Relaxed structures: BiSe

Shear strain was applied to BiSe between [11-20] and [0001]. The strain is the decrease of the right angle between them, in hundredths of a radian. Only the atoms relaxed in the strained cells.

BiSe (P-3m1), relaxed in r2SCAN+D3(BJ) (our DFT code):
{"group": "P-3m1", "cell": {"a": 4.214, "c": 23.393}, "sites": [["Bi", "2c", 0, 0, 0.1227], ["Bi", "2d", "1/3", "2/3", 0.2842], ["Bi", "2d", "1/3", "2/3", 0.5374], ["Se", "2c", 0, 0, 0.35], ["Se", "2d", "1/3", "2/3", 0.0586], ["Se", "2d", "1/3", "2/3", 0.7955]]}

BiSe (P-3m1), relaxed in rVV10 (our DFT code):
{"group": "P-3m1", "cell": {"a": 4.309, "c": 23.176}, "sites": [["Bi", "2c", 0, 0, 0.1201], ["Bi", "2d", "1/3", "2/3", 0.2853], ["Bi", "2d", "1/3", "2/3", 0.5385], ["Se", "2c", 0, 0, 0.3531], ["Se", "2d", "1/3", "2/3", 0.0542], ["Se", "2d", "1/3", "2/3", 0.796]]}

BiSe (P-3m1), relaxed in vdW-DF3-opt2 (Quantum ESPRESSO):
{"group": "P-3m1", "cell": {"a": 4.242, "c": 22.902}, "sites": [["Bi", "2c", 0, 0, 0.121], ["Bi", "2d", "1/3", "2/3", 0.2855], ["Bi", "2d", "1/3", "2/3", 0.5387], ["Se", "2c", 0, 0, 0.3538], ["Se", "2d", "1/3", "2/3", 0.0546], ["Se", "2d", "1/3", "2/3", 0.7956]]}

BiSe (P-3m1), relaxed in LDA (CP2K):
{"group": "P-3m1", "cell": {"a": 4.19, "c": 22.325}, "sites": [["Bi", "2c", 0, 0, 0.1197], ["Bi", "2d", "1/3", "2/3", 0.2854], ["Bi", "2d", "1/3", "2/3", 0.5388], ["Se", "2c", 0, 0, 0.355], ["Se", "2d", "1/3", "2/3", 0.0516], ["Se", "2d", "1/3", "2/3", 0.7964]]}

BiSe (P-3m1), +1.5% shear strain between [11-20] and [0001], relaxed in r2SCAN+D3(BJ) (our DFT code):
{"group": "P-1", "cell": {"a": 4.213, "b": 4.213, "c": 23.401, "alpha": 90.43, "beta": 90.43, "gamma": 120.0}, "sites": [["Bi", "2i", 0.0048, 0.0053, 0.8772], ["Bi", "2i", 0.3348, 0.6679, 0.5374], ["Bi", "2i", 0.3374, 0.6707, 0.2842], ["Se", "2i", 0.0085, 0.0086, 0.35], ["Se", "2i", 0.3239, 0.6568, 0.0587], ["Se", "2i", 0.3342, 0.6676, 0.7954]]}

BiSe (P-3m1), +1.5% shear strain between [11-20] and [0001], relaxed in rVV10 (our DFT code):
{"group": "P-1", "cell": {"a": 4.309, "b": 4.309, "c": 23.177, "alpha": 90.43, "beta": 90.43, "gamma": 120.0}, "sites": [["Bi", "2i", 0.0032, 0.0035, 0.8798], ["Bi", "2i", 0.3349, 0.6681, 0.5385], ["Bi", "2i", 0.3367, 0.6701, 0.2853], ["Se", "2i", 0.0078, 0.0079, 0.3531], ["Se", "2i", 0.326, 0.659, 0.0543], ["Se", "2i", 0.3336, 0.6671, 0.796]]}

BiSe (P-3m1), +1.5% shear strain between [11-20] and [0001], relaxed in vdW-DF3-opt2 (Quantum ESPRESSO):
{"group": "P-1", "cell": {"a": 4.242, "b": 4.242, "c": 22.902, "alpha": 90.43, "beta": 90.43, "gamma": 120.0}, "sites": [["Bi", "2i", 0.0035, 0.0041, 0.8789], ["Bi", "2i", 0.3349, 0.6681, 0.5388], ["Bi", "2i", 0.3367, 0.6698, 0.2855], ["Se", "2i", 0.0078, 0.0078, 0.3538], ["Se", "2i", 0.3257, 0.6586, 0.0547], ["Se", "2i", 0.3336, 0.6669, 0.7955]]}

BiSe (P-3m1), +1.5% shear strain between [11-20] and [0001], relaxed in LDA (CP2K):
{"group": "P-1", "cell": {"a": 4.19, "b": 4.19, "c": 22.323, "alpha": 90.43, "beta": 90.43, "gamma": 120.0}, "sites": [["Bi", "2i", 0.0034, 0.0038, 0.8804], ["Bi", "2i", 0.3352, 0.6685, 0.5388], ["Bi", "2i", 0.3362, 0.6699, 0.2853], ["Se", "2i", 0.0074, 0.0076, 0.3549], ["Se", "2i", 0.3261, 0.659, 0.0516], ["Se", "2i", 0.3335, 0.6671, 0.7964]]}

BiSe (P-3m1), +3% shear strain between [11-20] and [0001], relaxed in r2SCAN+D3(BJ) (our DFT code):
{"group": "P-1", "cell": {"a": 4.213, "b": 4.213, "c": 23.403, "alpha": 90.86, "beta": 90.86, "gamma": 119.99}, "sites": [["Bi", "2i", 0.0112, 0.0138, 0.877], ["Bi", "2i", 0.3375, 0.6708, 0.5374], ["Bi", "2i", 0.3396, 0.6724, 0.2843], ["Se", "2i", 0.0153, 0.0148, 0.35], ["Se", "2i", 0.3134, 0.644, 0.0589], ["Se", "2i", 0.3365, 0.6713, 0.7953]]}

BiSe (P-3m1), +3% shear strain between [11-20] and [0001], relaxed in rVV10 (our DFT code):
{"group": "P-1", "cell": {"a": 4.309, "b": 4.309, "c": 23.179, "alpha": 90.86, "beta": 90.86, "gamma": 119.99}, "sites": [["Bi", "2i", 0.0055, 0.0075, 0.8798], ["Bi", "2i", 0.3375, 0.671, 0.5385], ["Bi", "2i", 0.3414, 0.6743, 0.2852], ["Se", "2i", 0.0167, 0.0164, 0.353], ["Se", "2i", 0.3192, 0.6507, 0.0544], ["Se", "2i", 0.3329, 0.6673, 0.796]]}

BiSe (P-3m1), +3% shear strain between [11-20] and [0001], relaxed in vdW-DF3-opt2 (Quantum ESPRESSO):
{"group": "P-1", "cell": {"a": 4.242, "b": 4.242, "c": 22.904, "alpha": 90.86, "beta": 90.86, "gamma": 119.99}, "sites": [["Bi", "2i", 0.0075, 0.0093, 0.8787], ["Bi", "2i", 0.3376, 0.6708, 0.5387], ["Bi", "2i", 0.3398, 0.6729, 0.2856], ["Se", "2i", 0.015, 0.015, 0.3539], ["Se", "2i", 0.3173, 0.6489, 0.055], ["Se", "2i", 0.3347, 0.6688, 0.7953]]}

BiSe (P-3m1), +3% shear strain between [11-20] and [0001], relaxed in LDA (CP2K):
{"group": "P-1", "cell": {"a": 4.19, "b": 4.19, "c": 22.325, "alpha": 90.86, "beta": 90.86, "gamma": 119.99}, "sites": [["Bi", "2i", 0.0064, 0.008, 0.8801], ["Bi", "2i", 0.3375, 0.6707, 0.5388], ["Bi", "2i", 0.3396, 0.6731, 0.2853], ["Se", "2i", 0.0148, 0.0151, 0.3549], ["Se", "2i", 0.3192, 0.6509, 0.0519], ["Se", "2i", 0.3336, 0.6676, 0.7963]]}

BiSe (P-3m1), +4.5% shear strain between [11-20] and [0001], relaxed in r2SCAN+D3(BJ) (our DFT code):
{"group": "P-1", "cell": {"a": 4.213, "b": 4.213, "c": 23.406, "alpha": 91.29, "beta": 91.29, "gamma": 119.99}, "sites": [["Bi", "2i", 0.018, 0.0237, 0.8766], ["Bi", "2i", 0.3403, 0.6739, 0.5374], ["Bi", "2i", 0.3418, 0.6737, 0.2844], ["Se", "2i", 0.0218, 0.0206, 0.3501], ["Se", "2i", 0.3021, 0.6295, 0.0594], ["Se", "2i", 0.3391, 0.6757, 0.795]]}

BiSe (P-3m1), +4.5% shear strain between [11-20] and [0001], relaxed in rVV10 (our DFT code):
{"group": "P-1", "cell": {"a": 4.31, "b": 4.31, "c": 23.182, "alpha": 91.29, "beta": 91.29, "gamma": 119.99}, "sites": [["Bi", "2i", 0.0095, 0.0132, 0.8796], ["Bi", "2i", 0.3405, 0.6739, 0.5385], ["Bi", "2i", 0.3441, 0.6772, 0.2851], ["Se", "2i", 0.0238, 0.0238, 0.3528], ["Se", "2i", 0.3113, 0.6408, 0.0547], ["Se", "2i", 0.3337, 0.6689, 0.7959]]}

BiSe (P-3m1), +4.5% shear strain between [11-20] and [0001], relaxed in vdW-DF3-opt2 (Quantum ESPRESSO):
{"group": "P-1", "cell": {"a": 4.242, "b": 4.242, "c": 22.907, "alpha": 91.29, "beta": 91.29, "gamma": 119.99}, "sites": [["Bi", "2i", 0.0136, 0.019, 0.8783], ["Bi", "2i", 0.3405, 0.6737, 0.5387], ["Bi", "2i", 0.3408, 0.6725, 0.2857], ["Se", "2i", 0.0206, 0.0194, 0.3539], ["Se", "2i", 0.3074, 0.6355, 0.0554], ["Se", "2i", 0.3371, 0.6735, 0.7951]]}

BiSe (P-3m1), +4.5% shear strain between [11-20] and [0001], relaxed in LDA (CP2K):
{"group": "P-1", "cell": {"a": 4.19, "b": 4.19, "c": 22.328, "alpha": 91.29, "beta": 91.29, "gamma": 119.99}, "sites": [["Bi", "2i", 0.0117, 0.0153, 0.8798], ["Bi", "2i", 0.34, 0.6734, 0.5388], ["Bi", "2i", 0.3411, 0.6742, 0.2853], ["Se", "2i", 0.0205, 0.0208, 0.3548], ["Se", "2i", 0.3106, 0.6401, 0.0524], ["Se", "2i", 0.3355, 0.6705, 0.7961]]}
